Computed properties of Mo2Ir2NiSi4 (P3m1)

Mo2Ir2NiSi4 was derived from Mo2Co2NiSi4 (P3m1; itself made from CoSi2 by substitution) by replacing Co by Ir.

The geometry is from PBEsol (VASP, 450 eV cutoff) under symmetry constraints. Values from the machine-learned potential MACE-MPA-0 follow a separate relaxation.

Computing times, on virtual CPUs of a shared server
Method | k-points | One run
PBEsol (VASP) | 9×9×3 | 1.8 min on 1 CPU
MS2 (VASP) | 9×9×3 | 13 min on 1 CPU
MACE-MPA-0 | n/a | under 1 s on 1 CPU
One run is the wall time to compute the 9-atom cell from scratch, at fixed geometry with those k-points, plus any analysis of its bands, orbitals and charges, which differs between methods.

The density of states is a broadened average over interpolated bands, and can be 20% or more from the value at the Fermi level itself. The properties listed below are for a state with no moment on Ni.

The crystal is trigonal (P3m1). Its primitive cell in fractional coordinates:
a, b, c = 3.887, 3.887, 10.456 Å; α, β, γ = 90°, 90°, 120°
Si 0 0 0.7663
Si 0.6667 0.3333 0.9091
Si 0.3333 0.6667 0.0965
Si 0 0 0.2505
Ir 0 0 0.0046
Ir 0.6667 0.3333 0.679
Ni 0.3333 0.6667 0.3104
Mo 0.6667 0.3333 0.4155
Mo 0.3333 0.6667 0.5681

At 0 K, MACE-MPA-0 finds almost no stiffness against one strain.

Formation energy (eV/atom): PBEsol gives −0.234, MACE-MPA-0 gives −0.182
Volume per atom (Å³): PBEsol gives 15.20, MACE-MPA-0 gives 15.65
Density of states at E_F (states/eV per atom): PBEsol gives 0.47

It has no band gap in PBEsol.